Relaxed structures: InGa3AlSb5

In InGa3AlSb5, every Sb atom was replaced by N, P or As. Each began in the structure of InGa3AlSb5, and the atoms and the lattice relaxed within its symmetry.

InGa3AlSb5 (R3m), relaxed in r2SCAN:
{"group": "R3m", "cell": {"a": 4.404, "c": 53.978}, "sites": [["Al", "3a", 0, 0, 0.5994], ["Ga", "3a", 0, 0, 0.2005], ["Ga", "3a", 0, 0, 0.8021], ["Ga", "3a", 0, 0, 0.9981], ["In", "3a", 0, 0, 0.3997], ["Sb", "3a", 0, 0, 0.1513], ["Sb", "3a", 0, 0, 0.3473], ["Sb", "3a", 0, 0, 0.5498], ["Sb", "3a", 0, 0, 0.7531], ["Sb", "3a", 0, 0, 0.9487]]}

InGa3AlSb5 (R3m), relaxed in PBEsol:
{"group": "R3m", "cell": {"a": 4.389, "c": 53.73}, "sites": [["Al", "3a", 0, 0, 0.4006], ["Ga", "3a", 0, 0, 0.0018], ["Ga", "3a", 0, 0, 0.1978], ["Ga", "3a", 0, 0, 0.7995], ["In", "3a", 0, 0, 0.6004], ["Sb", "3a", 0, 0, 0.0512], ["Sb", "3a", 0, 0, 0.247], ["Sb", "3a", 0, 0, 0.4503], ["Sb", "3a", 0, 0, 0.6527], ["Sb", "3a", 0, 0, 0.8488]]}

InGa3AlSb5 (R3m), relaxed in r2SCAN+D3(BJ):
{"group": "R3m", "cell": {"a": 4.38, "c": 53.703}, "sites": [["Al", "3a", 0, 0, 0.5994], ["Ga", "3a", 0, 0, 0.2005], ["Ga", "3a", 0, 0, 0.8022], ["Ga", "3a", 0, 0, 0.9981], ["In", "3a", 0, 0, 0.3997], ["Sb", "3a", 0, 0, 0.1513], ["Sb", "3a", 0, 0, 0.3473], ["Sb", "3a", 0, 0, 0.5498], ["Sb", "3a", 0, 0, 0.7531], ["Sb", "3a", 0, 0, 0.9487]]}

InGa3AlN5 (R3m), relaxed in r2SCAN:
{"group": "R3m", "cell": {"a": 3.227, "c": 39.867}, "sites": [["Al", "3a", 0, 0, 0.4014], ["Ga", "3a", 0, 0, 0.0045], ["Ga", "3a", 0, 0, 0.1963], ["Ga", "3a", 0, 0, 0.7983], ["In", "3a", 0, 0, 0.6007], ["N", "3a", 0, 0, 0.0536], ["N", "3a", 0, 0, 0.2444], ["N", "3a", 0, 0, 0.4486], ["N", "3a", 0, 0, 0.6551], ["N", "3a", 0, 0, 0.847]]}

InGa3AlN5 (R3m), relaxed in PBEsol:
{"group": "R3m", "cell": {"a": 3.227, "c": 39.842}, "sites": [["Al", "3a", 0, 0, 0.5986], ["Ga", "3a", 0, 0, 0.2017], ["Ga", "3a", 0, 0, 0.8036], ["Ga", "3a", 0, 0, 0.9956], ["In", "3a", 0, 0, 0.3993], ["N", "3a", 0, 0, 0.1529], ["N", "3a", 0, 0, 0.345], ["N", "3a", 0, 0, 0.5513], ["N", "3a", 0, 0, 0.7555], ["N", "3a", 0, 0, 0.9465]]}

InGa3AlP5 (R3m), relaxed in r2SCAN:
{"group": "R3m", "cell": {"a": 3.92, "c": 48.184}, "sites": [["Al", "3a", 0, 0, 0.4008], ["Ga", "3a", 0, 0, 0.0025], ["Ga", "3a", 0, 0, 0.1974], ["Ga", "3a", 0, 0, 0.7993], ["In", "3a", 0, 0, 0.6004], ["P", "3a", 0, 0, 0.0517], ["P", "3a", 0, 0, 0.2462], ["P", "3a", 0, 0, 0.45], ["P", "3a", 0, 0, 0.6533], ["P", "3a", 0, 0, 0.8483]]}

InGa3AlP5 (R3m), relaxed in PBEsol:
{"group": "R3m", "cell": {"a": 3.91, "c": 48.037}, "sites": [["Al", "3a", 0, 0, 0.5992], ["Ga", "3a", 0, 0, 0.2007], ["Ga", "3a", 0, 0, 0.8026], ["Ga", "3a", 0, 0, 0.9976], ["In", "3a", 0, 0, 0.3996], ["P", "3a", 0, 0, 0.1516], ["P", "3a", 0, 0, 0.3468], ["P", "3a", 0, 0, 0.5499], ["P", "3a", 0, 0, 0.7538], ["P", "3a", 0, 0, 0.9484]]}

InGa3AlAs5 (R3m), relaxed in r2SCAN:
{"group": "R3m", "cell": {"a": 4.07, "c": 49.982}, "sites": [["Al", "3a", 0, 0, 0.4007], ["As", "3a", 0, 0, 0.0517], ["As", "3a", 0, 0, 0.2464], ["As", "3a", 0, 0, 0.4499], ["As", "3a", 0, 0, 0.6531], ["As", "3a", 0, 0, 0.8484], ["Ga", "3a", 0, 0, 0.0024], ["Ga", "3a", 0, 0, 0.1976], ["Ga", "3a", 0, 0, 0.7993], ["In", "3a", 0, 0, 0.6004]]}

InGa3AlAs5 (R3m), relaxed in PBEsol:
{"group": "R3m", "cell": {"a": 4.064, "c": 49.874}, "sites": [["Al", "3a", 0, 0, 0.5993], ["As", "3a", 0, 0, 0.1515], ["As", "3a", 0, 0, 0.347], ["As", "3a", 0, 0, 0.55], ["As", "3a", 0, 0, 0.7535], ["As", "3a", 0, 0, 0.9484], ["Ga", "3a", 0, 0, 0.2007], ["Ga", "3a", 0, 0, 0.8024], ["Ga", "3a", 0, 0, 0.9977], ["In", "3a", 0, 0, 0.3996]]}

InGa3AlAs5 (R3m), relaxed in r2SCAN+D3(BJ):
{"group": "R3m", "cell": {"a": 4.05, "c": 49.75}, "sites": [["Al", "3a", 0, 0, 0.5993], ["As", "3a", 0, 0, 0.1516], ["As", "3a", 0, 0, 0.3469], ["As", "3a", 0, 0, 0.5501], ["As", "3a", 0, 0, 0.7536], ["As", "3a", 0, 0, 0.9483], ["Ga", "3a", 0, 0, 0.2007], ["Ga", "3a", 0, 0, 0.8025], ["Ga", "3a", 0, 0, 0.9976], ["In", "3a", 0, 0, 0.3996]]}
